Relaxed structures: Ba2CoCuO6

A uniaxial stress strained Ba2CoCuO6 along [0001]. Positive strain is tensile. The atoms and the rest of the lattice relaxed, so that the only stress is the imposed one.

Ba2CoCuO6 (P-3m1), -1.5% uniaxial strain along [0001], spin-polarized, relaxed in PBEsol (VASP) (doubtful):
{"group": "P-3m1", "cell": {"a": 5.637, "c": 4.739}, "sites": [["Ba", "2d", "1/3", "2/3", 0.249], ["Co", "1b", 0, 0, 0.5], ["Cu", "1a", 0, 0, 0], ["O", "6i", 0.1509, 0.3017, 0.7412]]}

Ba2CoCuO6 (P-3m1), -3% uniaxial strain along [0001], spin-polarized, relaxed in PBEsol (VASP) (doubtful):
{"group": "P-3m1", "cell": {"a": 5.653, "c": 4.666}, "sites": [["Ba", "2d", "1/3", "2/3", 0.2476], ["Co", "1b", 0, 0, 0.5], ["Cu", "1a", 0, 0, 0], ["O", "6i", 0.1513, 0.3025, 0.742]]}

Ba2CoCuO6 (P-3m1), -4.5% uniaxial strain along [0001], spin-polarized, relaxed in PBEsol (VASP) (doubtful):
{"group": "P-3m1", "cell": {"a": 5.67, "c": 4.594}, "sites": [["Ba", "2d", "1/3", "2/3", 0.2464], ["Co", "1b", 0, 0, 0.5], ["Cu", "1a", 0, 0, 0], ["O", "6i", 0.1516, 0.3033, 0.7429]]}

Ba2CoCuO6 (P-3m1), -4.5% uniaxial strain along [0001], other dimensions held, spin-polarized, relaxed in PBEsol (VASP) (doubtful):
{"group": "P-3m1", "cell": {"a": 5.616, "c": 4.594}, "sites": [["Ba", "2d", "1/3", "2/3", 0.2463], ["Co", "1b", 0, 0, 0.5], ["Cu", "1a", 0, 0, 0], ["O", "6i", 0.1527, 0.3054, 0.743]]}
